Relaxed structures: Ta2N2PBr

In Ta2N2PBr, every Br atom was replaced by F or I. Each began in the structure of Ta2N2PBr, and the atoms and the lattice relaxed within its symmetry.

Ta2N2PBr (Pc), unstable to distortion according to a learned potential, relaxed in PBE+D3(BJ) (VASP):
{"group": "Pc", "cell": {"a": 8.445, "b": 5.147, "c": 5.238, "beta": 103.56}, "sites": [["Br", "2a", 0.1672, 0.1526, 0.9615], ["N", "2a", 0.4411, 0.4885, 0.4578], ["N", "2a", 0.5519, 0.0042, 0.9975], ["P", "2a", 0.8381, 0.498, 0.6044], ["Ta", "2a", 0.3968, 0.2067, 0.7058], ["Ta", "2a", 0.6048, 0.3048, 0.273]]}

Ta2N2PI (Pc), unstable to distortion according to a learned potential, relaxed in PBE+D3(BJ) (VASP):
{"group": "Pc", "cell": {"a": 8.9, "b": 5.173, "c": 5.238, "beta": 106.13}, "sites": [["I", "2a", 0.1572, 0.1987, 0.9353], ["N", "2a", 0.4525, 0.4913, 0.4584], ["N", "2a", 0.5509, 0.0032, 0.0006], ["P", "2a", 0.8282, 0.4885, 0.1269], ["Ta", "2a", 0.405, 0.2084, 0.6987], ["Ta", "2a", 0.6061, 0.303, 0.2802]]}
